Relaxed structures: Mg3Y3PtCuAl

One point defect at a time was put into Mg3Y3PtCuAl: Al-on-Mg antisite; Y vacancy. The perfect cell has 27 atoms. Its lattice was held, and the atoms relaxed.

A neutral Al-on-Mg antisite in Mg3Y3PtCuAl (P3), 27-atom cell, relaxed in r2SCAN:
27
Lattice="-3.8773 -6.7157 3.845 7.7546 0 3.845 -3.8773 6.7157 3.845" pbc="T T T"
Pt -0.024 0.023 1.929
Y 2.176 0.501 3.801
Cu -0.143 4.417 3.756
Y -0.731 -2.007 3.856
Y -1.485 1.691 3.855
Al 0.008 -4.48 5.58
Mg -2.928 -3.856 5.705
Mg 2.018 -2.256 5.686
Mg 1.003 2.897 5.726
Mg 0.922 6.086 5.685
Mg -2.979 -0.586 5.818
Mg 4.767 -0.578 5.801
Pt 0.063 0.031 5.756
Al 3.896 2.278 5.767
Mg 4.857 -3.823 5.868
Mg -1.861 4.426 5.869
Al -3.877 2.239 5.955
Y -0.61 -2.114 7.65
Y 2.372 -5.081 7.668
Y -5.636 0.329 7.674
Y 2.174 0.441 7.749
Y -1.359 1.635 7.7
Cu 0.1 4.482 7.7
Y 3.231 4.603 7.72
Cu 3.721 -2.206 7.771
Al 1.952 -2.314 9.598
Pt 0.005 -0.064 9.613

A neutral Al-on-Mg antisite in Mg3Y3PtCuAl (P3), 27-atom cell, relaxed in PBEsol:
27
Lattice="-3.8467 -6.6627 3.8017 7.6934 0 3.8017 -3.8467 6.6627 3.8017" pbc="T T T"
Pt -0.019 0.019 1.909
Cu -0.137 4.391 3.711
Y -0.73 -2 3.813
Y 2.161 0.479 3.766
Y -1.463 1.685 3.805
Al 0.008 -4.447 5.544
Mg -2.892 -3.841 5.648
Mg 1.985 -2.24 5.635
Mg -2.939 -0.565 5.744
Mg 4.741 -0.567 5.737
Pt 0.052 0.03 5.689
Al 3.865 2.26 5.701
Mg 0.996 2.861 5.66
Mg 4.822 -3.811 5.796
Mg -1.864 4.396 5.79
Al -3.847 2.221 5.863
Y 2.364 -5.033 7.588
Y -0.622 -2.09 7.566
Y -5.581 0.323 7.588
Y -1.35 1.634 7.613
Cu 0.088 4.444 7.613
Y 3.194 4.572 7.63
Cu 3.701 -2.192 7.686
Y 2.155 0.426 7.655
Mg -2.922 -0.612 9.43
Al 1.92 -2.285 9.489
Pt 0.009 -0.059 9.507

A neutral Y vacancy in Mg3Y3PtCuAl (P3), 27-atom cell, relaxed in r2SCAN:
26
Lattice="-3.8773 -6.7157 3.845 7.7546 0 3.845 -3.8773 6.7157 3.845" pbc="T T T"
Pt -0.083 -0.069 1.892
Cu -3.811 -2.125 3.804
Y -1.649 1.576 3.761
Y -0.778 -2.114 3.937
Cu -0.115 4.568 3.934
Al 3.841 2.176 5.318
Mg 4.784 -0.635 5.521
Mg 0.982 2.694 5.487
Mg -5.707 -2.246 5.701
Mg 2.035 -2.165 5.665
Mg 4.919 -3.845 5.806
Mg -3.024 -0.56 5.834
Pt -0.125 0.053 5.771
Al -3.882 2.278 5.836
Mg -1.91 4.501 5.937
Mg 0.828 6.142 5.949
Mg -2.902 -3.89 5.99
Al -0.036 -4.48 6.146
Cu 0.178 4.145 7.594
Y 3.273 4.533 7.609
Y 2.578 -5.016 7.683
Y -0.699 -1.923 7.702
Y 2.214 0.543 7.653
Y -5.57 0.479 7.784
Y -1.504 1.63 7.771
Pt 0.134 0.038 9.637

A neutral Y vacancy in Mg3Y3PtCuAl (P3), 27-atom cell, relaxed in PBEsol:
26
Lattice="-3.8467 -6.6627 3.8017 7.6934 0 3.8017 -3.8467 6.6627 3.8017" pbc="T T T"
Pt -0.084 -0.058 1.884
Y -1.631 1.572 3.73
Cu -3.801 -2.115 3.762
Y -0.805 -2.083 3.883
Cu -0.118 4.52 3.898
Al 3.817 2.163 5.281
Mg 0.99 2.645 5.414
Mg 4.746 -0.617 5.461
Mg -5.683 -2.231 5.645
Mg 2.001 -2.121 5.566
Mg 4.879 -3.833 5.75
Pt -0.107 0.041 5.689
Mg -2.998 -0.554 5.778
Al -3.849 2.259 5.792
Mg -2.876 -3.886 5.922
Mg -1.908 4.498 5.9
Mg 0.852 6.109 5.865
Al -0.019 -4.429 6.028
Cu 0.199 4.11 7.497
Y 3.241 4.501 7.538
Y 2.555 -4.965 7.599
Y -0.696 -1.913 7.61
Y 2.194 0.523 7.576
Y -5.536 0.456 7.696
Y -1.461 1.619 7.669
Pt 0.118 0.03 9.535
